Relaxed structures: MoNiAs

In MoNiAs, every Mo atom was replaced by V, Nb or Ta. Each began in the structure of MoNiAs, and the atoms and the lattice relaxed within its symmetry.

VNiAs (P-62m), relaxed in PBEsol:
{"group": "P-62m", "cell": {"a": 5.982, "c": 3.652}, "sites": [["As", "1a", 0, 0, 0], ["As", "2d", "1/3", "2/3", 0.5], ["Ni", "3g", 0, 0.7486, 0.5], ["V", "3f", 0, 0.4127, 0]]}

NbNiAs (P-62m), relaxed in r2SCAN:
{"group": "P-62m", "cell": {"a": 6.143, "c": 3.905}, "sites": [["As", "1a", 0, 0, 0], ["As", "2d", "1/3", "2/3", 0.5], ["Nb", "3f", 0, 0.4153, 0], ["Ni", "3g", 0, 0.7494, 0.5]]}

TaNiAs (P-62m), relaxed in PBEsol:
{"group": "P-62m", "cell": {"a": 6.095, "c": 3.884}, "sites": [["As", "1a", 0, 0, 0], ["As", "2d", "1/3", "2/3", 0.5], ["Ni", "3g", 0, 0.7486, 0.5], ["Ta", "3f", 0, 0.4162, 0]]}

NbNiAs (P-62m), held on the lattice of MoNiAs, relaxed in r2SCAN:
{"group": "P-62m", "cell": {"a": 5.977, "c": 3.886}, "sites": [["As", "1a", 0, 0, 0], ["As", "2d", "1/3", "2/3", 0.5], ["Nb", "3f", 0, 0.4201, 0], ["Ni", "3g", 0, 0.7531, 0.5]]}

NbNiAs (P-62m), held on the lattice of MoNiAs, relaxed in PBEsol:
{"group": "P-62m", "cell": {"a": 5.957, "c": 3.855}, "sites": [["As", "1a", 0, 0, 0], ["As", "2d", "1/3", "2/3", 0.5], ["Nb", "3f", 0, 0.4203, 0], ["Ni", "3g", 0, 0.7535, 0.5]]}
